Relaxed structures: WMoN2

The amount of Sb in WMoN2 was varied, by putting it in place of one W atom in cells of 32 and 16 atoms. In each cell the atoms and the lattice relaxed.

WMoN2 (P63/mmc), relaxed in r2SCAN+rVV10 (VASP):
{"group": "P6_3/mmc", "cell": {"a": 2.844, "c": 11.464}, "sites": [["Mo", "2a", 0, 0, 0], ["N", "4f", "1/3", "2/3", 0.1316], ["W", "2b", 0, 0, 0.25]]}

Sb substituting for W in WMoN2 (P63/mmc), 12.5% Sb, relaxed in PBEsol (VASP):
{"group": "P-6m2", "cell": {"a": 5.723, "c": 11.467}, "sites": [["Mo", "2g", 0, 0, 0.2507], ["Mo", "6n", 0.5034, 0.0069, 0.2516], ["N", "2h", "1/3", "2/3", 0.3801], ["N", "2i", "2/3", "1/3", 0.1161], ["N", "6n", 0.1741, 0.3482, 0.1328], ["N", "6n", 0.3337, 0.1669, 0.3835], ["Sb", "1a", 0, 0, 0], ["W", "1b", 0, 0, 0.5], ["W", "3j", 0.001, 0.5005, 0], ["W", "3k", 0.001, 0.5005, 0.5]]}

Sb substituting for W in WMoN2 (P63/mmc), 12.5% Sb, relaxed in r2SCAN+rVV10 (VASP):
{"group": "P-6m2", "cell": {"a": 5.733, "c": 11.532}, "sites": [["Mo", "2g", 0, 0, 0.2506], ["Mo", "6n", 0.5044, 0.0089, 0.2511], ["N", "2h", "1/3", "2/3", 0.3805], ["N", "2i", "2/3", "1/3", 0.115], ["N", "6n", 0.1735, 0.3469, 0.1315], ["N", "6n", 0.3339, 0.1669, 0.3844], ["Sb", "1a", 0, 0, 0], ["W", "1b", 0, 0, 0.5], ["W", "3j", 0.0005, 0.5003, 0], ["W", "3k", 0.0011, 0.5006, 0.5]]}

Sb substituting for W in WMoN2 (P63/mmc), 25% Sb, relaxed in PBEsol (VASP):
16
Lattice="2.8736 0 0 -1.4368 2.4887 0 0 0 23.9262" pbc="T T T"
N -0.012 1.559 0.766
Sb -0.012 1.559 3.004
N -0.012 1.559 5.241
Mo 1.425 2.389 6.434
N 1.425 0.729 8
W 1.425 2.388 9.302
N 1.425 0.729 10.668
Mo 1.425 2.388 12.134
N -0.012 1.559 13.616
W 1.425 2.388 14.967
N -0.012 1.559 16.317
Mo 1.425 2.388 17.799
N 1.425 0.729 19.265
W 1.425 2.388 20.631
N 1.425 0.729 21.934
Mo 1.425 2.389 23.499
